Relaxed structures: CaV2O5

In CaV2O5, one O atom in 20 (next to 1 V) was replaced by N or S. All runs used one cell of 32 atoms, in which the atoms and the lattice relaxed.

CaV2O5 (Pmmn), spin-polarized, not the ground state, relaxed in HSE06:
{"group": "Pmmn", "origin": 2, "cell": {"a": 3.562, "b": 11.308, "c": 5.025}, "sites": [["Ca", "2a", 0.25, 0.25, 0.1467], ["O", "2b", 0.25, 0.75, 0.5595], ["O", "4e", 0.25, 0.0742, 0.4612], ["O", "4e", 0.25, 0.6256, 0.0773], ["V", "4e", 0.25, 0.5974, 0.3957]]}

CaV2O5 (Pmmn), spin-polarized, not the ground state, relaxed in PBEsol:
{"group": "Pmmn", "origin": 2, "cell": {"a": 3.555, "b": 11.234, "c": 4.941}, "sites": [["Ca", "2a", 0.25, 0.25, 0.1462], ["O", "2b", 0.25, 0.75, 0.556], ["O", "4e", 0.25, 0.0739, 0.4687], ["O", "4e", 0.25, 0.6242, 0.0614], ["V", "4e", 0.25, 0.5973, 0.3902]]}

CaV2O5 (Pmmn), spin-polarized, not the ground state, relaxed in r2SCAN+rVV10:
{"group": "Pmmn", "origin": 2, "cell": {"a": 3.565, "b": 11.255, "c": 4.887}, "sites": [["Ca", "2a", 0.25, 0.25, 0.1544], ["O", "2b", 0.25, 0.75, 0.543], ["O", "4e", 0.25, 0.0749, 0.4692], ["O", "4e", 0.25, 0.6218, 0.0507], ["V", "4e", 0.25, 0.5958, 0.3827]]}

N substituting for O (next to 1 V) in CaV2O5 (Pmmn), 1 in 20, spin-polarized, not the ground state, relaxed in HSE06:
32
Lattice="-3.5643 -0.0084 -5.0143 3.5643 -0.0084 -5.0143 0 -11.3189 -0.0191" pbc="T T T"
O -0.005 -5.676 -7.834
O 1.782 -11.326 -7.264
O 0.004 -9.345 -7.347
O -0.008 -2 -7.345
O -1.782 -0.018 -7.228
V -0.002 -7.4 -7.012
V 0.004 -3.948 -7.018
Ca -0.014 -0.018 -5.727
O -0.002 -7.08 -5.414
O 0.004 -4.271 -5.421
O -1.782 -9.895 -4.655
O 1.782 -1.405 -4.652
O 1.782 -9.918 -4.648
N -1.782 -1.432 -4.509
Ca 1.782 -5.668 -4.298
Ca -1.782 -5.649 -4.291
V -1.782 -9.579 -3.056
V 1.782 -1.735 -3.053
V 1.782 -9.6 -3.049
V -1.782 -1.697 -2.963
O 0.005 -5.668 -2.819
O 1.782 -7.66 -2.715
O -1.782 -7.648 -2.716
O -1.782 -3.687 -2.717
O 1.782 -3.673 -2.723
O -0.004 -9.336 -2.333
O 0.008 -1.992 -2.331
V 0.002 -7.392 -1.998
V -0.004 -3.939 -2.004
Ca 0.014 -0.01 -0.713
O 0.002 -7.072 -0.4
O -0.004 -4.263 -0.407

N substituting for O (next to 1 V) in CaV2O5 (Pmmn), 1 in 20, spin-polarized, not the ground state, relaxed in PBEsol:
32
Lattice="-3.5521 -0.0108 -4.9174 3.5521 -0.0108 -4.9174 0 -11.2812 -0.0244" pbc="T T T"
O -0.013 -5.663 -7.66
O 1.776 -11.273 -7.182
O 0.002 -9.303 -7.243
O -0.018 -1.997 -7.212
O -1.776 -11.29 -7.149
V -0.005 -7.378 -6.85
V 0.008 -3.935 -6.862
Ca -0.023 -0.041 -5.617
O -0.01 -7.075 -5.227
O 0.01 -4.246 -5.244
O 1.776 -9.865 -4.655
O -1.776 -9.85 -4.626
O 1.776 -1.408 -4.635
N -1.776 -1.432 -4.521
Ca 1.776 -5.656 -4.221
Ca -1.776 -5.633 -4.208
V -1.776 -9.555 -3.003
V 1.776 -9.563 -3.032
V 1.776 -1.736 -3.013
V -1.776 -1.707 -2.94
O 0.013 -5.652 -2.742
O -1.776 -3.694 -2.668
O -1.776 -7.629 -2.618
O 1.776 -7.639 -2.636
O 1.776 -3.66 -2.646
O -0.002 -9.292 -2.326
O 0.018 -1.986 -2.295
V 0.005 -7.367 -1.933
V -0.008 -3.924 -1.945
Ca 0.023 -0.03 -0.7
O 0.01 -7.064 -0.309
O -0.01 -4.235 -0.327

N substituting for O (next to 1 V) in CaV2O5 (Pmmn), 1 in 20, spin-polarized, not the ground state, relaxed in r2SCAN:
32
Lattice="-3.5693 -0.0084 -4.942 3.5693 -0.0084 -4.942 0 -11.3205 -0.0188" pbc="T T T"
O -0.006 -5.678 -7.677
O 0.003 -9.347 -7.26
O -0.011 -1.995 -7.257
O 1.785 -11.321 -7.211
O -1.785 -0.014 -7.173
V -0.003 -7.41 -6.875
V 0.005 -3.939 -6.883
Ca -0.02 -0.025 -5.662
O -0.005 -7.102 -5.257
O 0.007 -4.253 -5.268
O -1.785 -9.872 -4.655
O 1.785 -9.898 -4.663
O 1.785 -1.427 -4.662
N -1.785 -1.449 -4.527
Ca -1.785 -5.651 -4.21
Ca 1.785 -5.671 -4.216
V -1.785 -9.574 -3.036
V 1.785 -9.592 -3.044
V -1.785 -1.704 -2.954
V 1.785 -1.746 -3.043
O 1.785 -7.658 -2.658
O 0.006 -5.669 -2.735
O -1.785 -3.693 -2.665
O 1.785 -3.678 -2.666
O -1.785 -7.648 -2.65
O -0.003 -9.339 -2.318
O 0.011 -1.986 -2.315
V 0.003 -7.401 -1.933
V -0.005 -3.931 -1.941
Ca 0.02 -0.017 -0.72
O 0.005 -7.094 -0.315
O -0.007 -4.244 -0.326

N substituting for O (next to 1 V) in CaV2O5 (Pmmn), 1 in 20, spin-polarized, not the ground state, relaxed in r2SCAN+rVV10:
32
Lattice="-3.5669 -0.0097 -4.8688 3.5669 -0.0097 -4.8688 0 -11.2772 -0.0216" pbc="T T T"
O -0.005 -5.658 -7.523
O 0.003 -9.317 -7.175
O -0.01 -1.984 -7.167
O 1.783 -11.278 -7.149
O -1.783 -0.014 -7.109
V 0.006 -3.916 -6.753
V -0.003 -7.394 -6.745
Ca -0.019 -0.025 -5.6
O -0.006 -7.1 -5.123
O 0.011 -4.217 -5.135
O 1.783 -9.838 -4.655
O -1.783 -9.815 -4.646
O 1.783 -1.443 -4.647
N -1.783 -1.471 -4.516
Ca 1.783 -5.652 -4.134
Ca -1.783 -5.632 -4.129
V -1.783 -9.528 -3.023
V 1.783 -9.545 -3.033
V 1.783 -1.75 -3.025
V -1.783 -1.706 -2.939
O 0.005 -5.649 -2.654
O -1.783 -7.615 -2.593
O 1.783 -7.625 -2.601
O -1.783 -3.684 -2.613
O 1.783 -3.669 -2.606
O -0.003 -9.308 -2.307
O 0.01 -1.974 -2.298
V 0.003 -7.384 -1.876
V -0.006 -3.906 -1.884
Ca 0.019 -0.016 -0.731
O 0.006 -7.09 -0.255
O -0.011 -4.208 -0.267

S substituting for O (next to 1 V) in CaV2O5 (Pmmn), 1 in 20, spin-polarized, not the ground state, relaxed in HSE06:
32
Lattice="-3.5874 0.0309 -5.1492 3.5874 0.0309 -5.1492 0 -11.2978 0.0708" pbc="T T T"
O -0.002 -5.594 -8.027
O 1.794 -3.631 -7.696
O 0.006 -9.243 -7.518
O -0.007 -1.946 -7.448
O -1.794 -11.184 -7.344
O 1.794 -11.224 -7.341
V 0.003 -7.307 -7.173
V -0.029 -3.899 -7.124
Ca 0.029 -11.12 -5.877
O 0.01 -7.028 -5.567
O -0.035 -4.29 -5.541
S -1.794 -1.749 -4.978
O -1.794 -9.856 -4.674
O 1.794 -9.832 -4.682
O 1.794 -1.348 -4.642
Ca 1.794 -5.601 -4.357
Ca -1.794 -5.628 -4.349
V -1.794 -9.542 -3.073
V 1.794 -9.533 -3.071
V 1.794 -1.683 -3.052
O 0.002 -5.624 -2.878
V -1.794 -1.761 -2.913
O 1.794 -3.646 -2.752
O -1.794 -7.605 -2.749
O 1.794 -7.604 -2.72
O -0.006 -9.273 -2.369
O 0.007 -1.977 -2.298
V -0.003 -7.337 -2.024
V 0.029 -3.93 -1.975
Ca -0.029 -11.151 -0.728
O -0.01 -7.059 -0.418
O 0.035 -4.321 -0.392

S substituting for O (next to 1 V) in CaV2O5 (Pmmn), 1 in 20, spin-polarized, not the ground state, relaxed in PBEsol:
32
Lattice="-3.5827 0.0174 -5.054 3.5827 0.0174 -5.054 0 -11.2226 0.0402" pbc="T T T"
O 0.016 -5.573 -7.885
O 1.791 -3.595 -7.452
O 0.004 -9.191 -7.432
O -0.03 -1.962 -7.401
O -1.791 -11.13 -7.258
O 1.791 -11.164 -7.227
V 0.005 -7.276 -7.032
V -0.036 -3.891 -6.993
Ca 0.024 -11.075 -5.763
O 0.016 -7.018 -5.401
O -0.047 -4.284 -5.39
S -1.791 -1.787 -4.952
O -1.791 -9.789 -4.678
O 1.791 -9.738 -4.689
O 1.791 -1.322 -4.657
Ca -1.791 -5.636 -4.312
Ca 1.791 -5.577 -4.302
V 1.791 -9.468 -3.054
V -1.791 -9.49 -3.049
V 1.791 -1.668 -3.037
V -1.791 -1.737 -2.855
O -0.016 -5.59 -2.83
O -1.791 -7.568 -2.678
O 1.791 -3.642 -2.727
O 1.791 -7.551 -2.644
O -0.004 -9.208 -2.378
O 0.03 -1.98 -2.347
V -0.005 -7.293 -1.978
V 0.036 -3.908 -1.939
Ca -0.024 -11.092 -0.709
O -0.016 -7.035 -0.347
O 0.047 -4.301 -0.336

S substituting for O (next to 1 V) in CaV2O5 (Pmmn), 1 in 20, spin-polarized, not the ground state, relaxed in r2SCAN:
32
Lattice="-3.5927 0.0237 -5.0961 3.5927 0.0237 -5.0961 0 -11.2923 0.0544" pbc="T T T"
O 0.001 -5.604 -7.928
O 1.796 -3.638 -7.589
O 0.005 -9.248 -7.466
O -0.017 -1.955 -7.402
O -1.796 -11.19 -7.312
O 1.796 -11.224 -7.298
V 0.003 -7.318 -7.079
V -0.032 -3.904 -7.037
Ca 0.032 -11.125 -5.835
O 0.009 -7.052 -5.454
O -0.034 -4.293 -5.437
S -1.796 -1.777 -4.972
O -1.796 -9.837 -4.698
O 1.796 -9.803 -4.706
O 1.796 -1.349 -4.671
Ca -1.796 -5.642 -4.304
Ca 1.796 -5.612 -4.315
V -1.796 -9.534 -3.077
V 1.796 -9.523 -3.077
V 1.796 -1.685 -3.059
V -1.796 -1.764 -2.899
O -0.001 -5.627 -2.832
O -1.796 -7.602 -2.711
O 1.796 -7.598 -2.683
O 1.796 -3.654 -2.735
O -0.005 -9.272 -2.37
O 0.017 -1.979 -2.306
V -0.003 -7.342 -1.983
V 0.032 -3.928 -1.941
Ca -0.032 -11.149 -0.739
O -0.009 -7.075 -0.358
O 0.034 -4.317 -0.341

S substituting for O (next to 1 V) in CaV2O5 (Pmmn), 1 in 20, spin-polarized, not the ground state, relaxed in r2SCAN+rVV10:
32
Lattice="-3.5871 0.0207 -5.0338 3.5871 0.0207 -5.0338 0 -11.2523 0.0471" pbc="T T T"
O 0 -5.59 -7.803
O 1.794 -3.633 -7.491
O 0.004 -9.222 -7.392
O -1.794 -11.158 -7.261
O -0.019 -1.948 -7.328
O 1.794 -11.185 -7.243
V 0.002 -7.304 -6.97
V -0.033 -3.889 -6.934
Ca 0.032 -11.091 -5.781
O 0.006 -7.047 -5.343
O -0.028 -4.272 -5.331
S -1.794 -1.787 -4.947
O -1.794 -9.785 -4.692
O 1.794 -9.75 -4.7
O 1.794 -1.357 -4.67
Ca 1.794 -5.602 -4.255
Ca -1.794 -5.624 -4.238
V -1.794 -9.493 -3.068
V 1.794 -9.482 -3.067
V 1.794 -1.686 -3.053
V -1.794 -1.76 -2.877
O 0 -5.611 -2.769
O -1.794 -7.572 -2.664
O 1.794 -3.647 -2.7
O 1.794 -7.568 -2.641
O -0.004 -9.243 -2.359
O 0.019 -1.969 -2.294
V -0.002 -7.325 -1.937
V 0.033 -3.909 -1.9
Ca -0.032 -11.112 -0.747
O -0.006 -7.068 -0.309
O 0.028 -4.293 -0.298
